Relaxed structures: LiSO3F

Sheets with different numbers of (001) layers were taken from layered LiSO3F, stacked as in the bulk. Each sheet stands free in vacuum, and its atoms and in-plane lattice relaxed.

A sheet of LiSO3F (C2/m), 1 layer, relaxed in r2SCAN+rVV10:
12
Lattice="5.5694 -0.0185 0 -0.6696 5.5291 0 0 0 18.9667" pbc="T T F"
F 3.963 1.41 6.544
S 3.763 1.587 8.08
O 2.412 1.154 8.305
O 4.036 2.981 8.305
O 4.766 0.696 8.649
Li 0.94 1.058 9.483
Li 3.959 4.453 9.483
O 0.134 4.815 10.318
O 0.864 2.53 10.662
O 2.488 4.356 10.662
S 1.136 3.923 10.887
F 0.936 4.101 12.423

A sheet of LiSO3F (C2/m), 1 layer, relaxed in rVV10:
12
Lattice="5.6006 -0.0016 0 -0.6565 5.5619 0 0 0 18.9667" pbc="T T F"
F 4 1.421 6.492
S 3.78 1.617 8.062
O 2.409 1.178 8.277
O 4.056 3.031 8.277
O 4.792 0.717 8.655
Li 0.949 1.068 9.483
Li 3.995 4.492 9.483
O 0.152 4.843 10.312
O 0.888 2.53 10.689
O 2.535 4.382 10.689
S 1.164 3.943 10.904
F 0.944 4.139 12.475

A sheet of LiSO3F (C2/m), 2 layers, relaxed in r2SCAN+rVV10:
24
Lattice="5.6176 -0.0326 0 -0.6893 5.5753 0 0 0 23.713" pbc="T T F"
F 3.975 1.428 6.582
S 3.826 1.561 8.13
O 2.481 1.12 8.385
O 4.106 2.947 8.385
O 4.847 0.652 8.637
Li 0.962 1.054 9.508
Li 3.994 4.464 9.508
O 0.094 4.879 10.418
O 0.84 2.58 10.611
O 2.464 4.406 10.611
S 1.126 3.961 10.88
F 3.787 1.595 11.27
F 1.016 4.059 12.443
S 3.676 1.694 12.833
O 2.338 1.249 13.102
O 3.962 3.075 13.102
O 4.708 0.776 13.295
Li 0.808 1.191 14.205
Li 3.84 4.601 14.205
O -0.045 5.003 15.076
O 0.696 2.707 15.328
O 2.321 4.534 15.328
S 0.977 4.094 15.583
F 0.827 4.227 17.131

A sheet of LiSO3F (C2/m), 2 layers, relaxed in rVV10:
24
Lattice="5.656 -0.0186 0 -0.6798 5.615 0 0 0 23.713" pbc="T T F"
F 4.012 1.444 6.455
S 3.844 1.592 8.039
O 2.48 1.146 8.285
O 4.128 2.999 8.285
O 4.877 0.674 8.566
Li 0.967 1.07 9.428
Li 4.027 4.511 9.428
O 0.109 4.914 10.319
O 0.861 2.586 10.563
O 2.508 4.439 10.563
S 1.149 3.989 10.814
F 3.842 1.594 11.299
F 1.007 4.115 12.414
S 3.7 1.72 12.899
O 2.341 1.271 13.15
O 3.988 3.123 13.15
O 4.741 0.795 13.394
Li 0.822 1.198 14.285
Li 3.882 4.639 14.285
O -0.027 5.035 15.147
O 0.721 2.71 15.428
O 2.369 4.563 15.428
S 1.005 4.117 15.674
F 0.838 4.265 17.258
